HfTiSe2Te2 (P3m1)

The starting structure is that of HfSeTe (P3m1), with 1/2 of the Hf replaced by Ti in one ordered arrangement.

The geometry is from PBE+D3(BJ) (VASP, 450 eV cutoff) under symmetry constraints. Values from r2SCAN+rVV10 (VASP) follow a separate relaxation.

Computing times, on virtual CPUs of a shared server
Method | k-points | One run
PBE+D3(BJ) (VASP) | 13×13×3 | 2.1 min on 2 CPUs
r2SCAN+rVV10 (VASP) | 13×13×3 | 2.6 min on 16 CPUs
One run is the wall time to compute the 6-atom cell from scratch, at fixed geometry with those k-points, plus any analysis of its bands, orbitals and charges, which differs between methods.

The density of states is a broadened average over interpolated bands, and can be 20% or more from the value at the Fermi level itself.

data_HfTiSe2Te2
_symmetry_space_group_name_H-M 'P3m1'
_symmetry_Int_Tables_number 156
_cell_length_a 3.688
_cell_length_b 3.688
_cell_length_c 12.575
_cell_angle_alpha 90
_cell_angle_beta 90
_cell_angle_gamma 120
loop_
_atom_site_label
_atom_site_fract_x
_atom_site_fract_y
_atom_site_fract_z
Ti1 0 0 0.9873
Se1 0.3333 0.6667 0.3683
Se2 0.3333 0.6667 0.8765
Te1 0.6667 0.3333 0.1309
Te2 0.6667 0.3333 0.6449
Hf1 0 0 0.4922

Property | Method and value
Formation energy (eV/atom) | PBE+D3(BJ) gives −0.981
Density of states within 0.4 eV of E_F (states/eV per atom) | PBE+D3(BJ) gives 0.36, r2SCAN+rVV10 gives 0.25